Trigonal Hf2VMo2 from first principles

This crystal was modelled from Ti2VMo2 (R-3m) by replacing Ti by Hf.

How was it computed?
r2SCAN: meta-GGA DFT (our DFT code), gave the structure
HSE06: hybrid DFT (our DFT code), relaxed for itself
PBEsol: plane-wave DFT (our DFT code), relaxed for itself
PET-MAD-S 1.6: machine-learned potential, relaxed for itself

Computing times, on virtual CPUs of a shared AMD EPYC server
Method | k-points | One run
r2SCAN (our DFT code) | 10×10×10 | 60 s on 1 CPU
PBEsol (our DFT code) | 10×10×10 | 29 s on 1 CPU
SCAN+rVV10 (VASP) | 10×10×10 | not given
r2SCAN+SOC (our DFT code) | 10×10×10 | 63 s on 2 CPUs
HSE06 (our DFT code) | 8×8×8 | 36 s on 6 CPUs
HISS (our DFT code) | 8×8×8 | 38 s on 6 CPUs
PET-MAD-S 1.6 | n/a | under 1 s on 1 CPU
PBEsol+DMFT (w2dynamics) | 10×10×10 | not given
One run is the wall time to compute the 5-atom cell from scratch, at fixed geometry with those k-points, plus any analysis of its bands, orbitals and charges, which differs between methods. DMFT's k-points and times are for primitive cells, which can have fewer atoms, and one run covers its bands and all the iterations of its loop.

HSE06 tends to make a metal's bands too wide and its moments too large, so a GGA is often nearer to measurement. The density of states is a broadened average over interpolated bands, and can be 20% or more from the value at the Fermi level itself.

Where are the atoms?
The crystal is trigonal (R-3m). Its primitive cell in POSCAR format:
Hf2VMo2
1.0
2.3222 1.3407 4.6447
-2.3222 1.3407 4.6447
0 -2.6814 4.6447
Hf V Mo
2 1 2
Direct
0.2101 0.2101 0.2101
0.7899 0.7899 0.7899
0 0 0
0.4071 0.4071 0.4071
0.5929 0.5929 0.5929

What does the calculation predict?
Property | r2SCAN | HSE06 | PBEsol | PET-MAD-S 1.6
Formation energy (eV/atom) | 0.070 | 0.128 | 0.059 | 0.010
Volume per atom (Å³) | 17.35 | 17.38 | 16.85 | 17.30
Bulk modulus (GPa) | n/a | 161 | 162 | 157
Density of states at E_F (states/eV per atom) | 1.02 | 0.73 | 1.10 | n/a
Shear modulus (GPa) | n/a | 44 | 51 | 54
Debye temperature from elasticity (K) | n/a | 255 | 271 | 280
Highest phonon at Γ (cm⁻¹) | 217 | 233 | 218 | 235

It has no band gap in r2SCAN, and the states at the Fermi level are mainly Hf d, V d and Mo d. It has none in HSE06 or HISS either. Dynamical mean-field theory (PBEsol+DMFT in w2dynamics; U = 3.2 eV and J = 0.53 eV on Mo d; U = 4.9 eV and J = 0.64 eV on V d) describes the paramagnet at 600 K. Such results depend on U and J. The paramagnet is a Fermi liquid. It has a mass enhancement of 1.2 and no large unscreened d moment.

What is known of its stability?
At 0 K, r2SCAN finds no imaginary vibration at the zone centre. In r2SCAN it is unstable against its elements.